Relaxed structures: IrSn

In IrSn, a fraction x of the Sn atoms was replaced by Pb. Every composition used one cell of 12 atoms with 6 of these sites, and the atoms and the lattice relaxed.

Ir3Sn2Pb (R32), relaxed in PBEsol (our DFT code):
{"group": "R32", "cell": {"a": 6.976, "c": 16.832}, "sites": [["Ir", "18f", 0.0003, 0.6749, 0.415], ["Pb", "6c", 0, 0, 0.1666], ["Sn", "3b", 0, 0, 0.5], ["Sn", "9d", 0, 0.3307, 0]]}

Ir3Sn2Pb (R32), relaxed in r2SCAN+SOC (our DFT code):
{"group": "R32", "cell": {"a": 7.022, "c": 16.84}, "sites": [["Ir", "18f", 0.0003, 0.6744, 0.585], ["Pb", "6c", 0, 0, 0.1668], ["Sn", "3b", 0, 0, 0.5], ["Sn", "9d", 0, 0.3315, 0]]}

Ir3SnPb2 (R32), relaxed in PBEsol (our DFT code):
{"group": "R32", "cell": {"a": 7.063, "c": 16.846}, "sites": [["Ir", "18f", 0.0001, 0.3414, 0.5815], ["Pb", "3b", 0, 0, 0.5], ["Pb", "9d", 0, 0.6636, 0], ["Sn", "6c", 0, 0, 0.1667]]}

Ir3SnPb2 (R32), relaxed in AM05 (VASP):
{"group": "R32", "cell": {"a": 7.057, "c": 16.824}, "sites": [["Ir", "18f", 0.0001, 0.3414, 0.5815], ["Pb", "3b", 0, 0, 0.5], ["Pb", "9d", 0, 0.6636, 0], ["Sn", "6c", 0, 0, 0.1667]]}

Ir3SnPb2 (R32), relaxed in SCAN+rVV10 (VASP):
{"group": "R32", "cell": {"a": 7.058, "c": 16.567}, "sites": [["Ir", "18f", 0.0007, 0.3418, 0.4189], ["Pb", "3b", 0, 0, 0.5], ["Pb", "9d", 0, 0.6642, 0], ["Sn", "6c", 0, 0, 0.1665]]}

Ir3SnPb2 (R32), relaxed in r2SCAN+SOC (our DFT code):
{"group": "R32", "cell": {"a": 7.111, "c": 16.851}, "sites": [["Ir", "18f", 0.0005, 0.3415, 0.4185], ["Pb", "3b", 0, 0, 0.5], ["Pb", "9d", 0, 0.6644, 0], ["Sn", "6c", 0, 0, 0.1665]]}

Ir3SnPb2 (R32), relaxed in HSE12s (our DFT code):
{"group": "R32", "cell": {"a": 6.985, "c": 17.081}, "sites": [["Ir", "18f", 0.0002, 0.3409, 0.0815], ["Pb", "3a", 0, 0, 0], ["Pb", "9e", 0, 0.6639, 0.5], ["Sn", "6c", 0, 0, 0.3332]]}

Ir3SnPb2 (R32), relaxed in HSE06 (our DFT code):
{"group": "R32", "cell": {"a": 7.009, "c": 17.085}, "sites": [["Ir", "18f", 0.0003, 0.3411, 0.5815], ["Pb", "3b", 0, 0, 0.5], ["Pb", "9d", 0, 0.6638, 0], ["Sn", "6c", 0, 0, 0.1668]]}

Ir6SnPb5 (R32), relaxed in PBEsol (our DFT code):
{"group": "R32", "cell": {"a": 7.113, "c": 16.82}, "sites": [["Ir", "18f", 0.0002, 0.3252, 0.5824], ["Pb", "6c", 0, 0, 0.1669], ["Pb", "9d", 0, 0.6692, 0], ["Sn", "3b", 0, 0, 0.5]]}

Ir6SnPb5 (R32), relaxed in r2SCAN+SOC (our DFT code):
{"group": "R32", "cell": {"a": 7.169, "c": 16.798}, "sites": [["Ir", "18f", 0.0007, 0.3256, 0.5824], ["Pb", "6c", 0, 0, 0.1671], ["Pb", "9d", 0, 0.6684, 0], ["Sn", "3b", 0, 0, 0.5]]}

IrPb (P63/mmc), relaxed in HSE12s (our DFT code):
{"group": "P6_3/mmc", "cell": {"a": 4.078, "c": 5.7}, "sites": [["Ir", "2a", 0, 0, 0], ["Pb", "2c", "1/3", "2/3", 0.25]]}
